Relaxed structures: SrGa2Te4

In SrGa2Te4, a fraction x of the Sr atoms was replaced by Ba. Every composition used one cell of 14 atoms with 2 of these sites, and the atoms and the lattice relaxed.

SrGa2Te4 (Cccm), relaxed in r2SCAN (VASP):
{"group": "Cccm", "cell": {"a": 6.774, "b": 11.792, "c": 11.854}, "sites": [["Ga", "8l", 0.0012, 0.2591, 0.5], ["Sr", "4a", 0, 0, 0.25], ["Te", "8k", 0.25, 0.25, 0.3284], ["Te", "8l", 0.2353, 0.0786, 0]]}

SrGa2Te4 (Cccm), relaxed in PBEsol (GPAW):
{"group": "Cccm", "cell": {"a": 6.663, "b": 11.524, "c": 11.599}, "sites": [["Ga", "8l", 0.0014, 0.2584, 0.5], ["Sr", "4a", 0, 0, 0.25], ["Te", "8k", 0.25, 0.25, 0.3226], ["Te", "8l", 0.2369, 0.0726, 0]]}

SrGa2Te4 (Cccm), relaxed in vdW-DF3-opt2 (Quantum ESPRESSO):
{"group": "Cccm", "cell": {"a": 6.731, "b": 11.601, "c": 11.675}, "sites": [["Ga", "8l", 0.0014, 0.2584, 0.5], ["Sr", "4a", 0, 0, 0.25], ["Te", "8k", 0.25, 0.25, 0.3224], ["Te", "8l", 0.2373, 0.0724, 0]]}

BaSrGa4Te8 (C222), relaxed in PBEsol (GPAW):
{"group": "C222", "cell": {"a": 6.668, "b": 11.706, "c": 11.802}, "sites": [["Ba", "2d", 0, 0, 0.5], ["Ga", "8l", 0.0009, 0.257, 0.245], ["Sr", "2a", 0, 0, 0], ["Te", "4k", 0.25, 0.25, 0.0713], ["Te", "4k", 0.25, 0.25, 0.4194], ["Te", "8l", 0.2394, 0.0751, 0.7559]]}

BaSrGa4Te8 (C222), relaxed in vdW-DF3-opt2 (Quantum ESPRESSO):
{"group": "C222", "cell": {"a": 6.735, "b": 11.787, "c": 11.869}, "sites": [["Ba", "2d", 0, 0, 0.5], ["Ga", "8l", 0.0008, 0.2566, 0.2454], ["Sr", "2a", 0, 0, 0], ["Te", "4k", 0.25, 0.25, 0.0714], ["Te", "4k", 0.25, 0.25, 0.4202], ["Te", "8l", 0.2404, 0.0749, 0.756]]}

BaGa2Te4 (Cccm), relaxed in PBEsol (GPAW):
{"group": "Cccm", "cell": {"a": 6.677, "b": 11.898, "c": 11.968}, "sites": [["Ba", "4a", 0, 0, 0.25], ["Ga", "8l", 0.0007, 0.2554, 0.5], ["Te", "8k", 0.25, 0.25, 0.3285], ["Te", "8l", 0.2423, 0.078, 0]]}

BaGa2Te4 (Cccm), relaxed in vdW-DF3-opt2 (Quantum ESPRESSO):
{"group": "Cccm", "cell": {"a": 6.743, "b": 11.978, "c": 12.031}, "sites": [["Ba", "4a", 0, 0, 0.25], ["Ga", "8l", 0.0006, 0.255, 0.5], ["Te", "8k", 0.25, 0.25, 0.328], ["Te", "8l", 0.2437, 0.0777, 0]]}
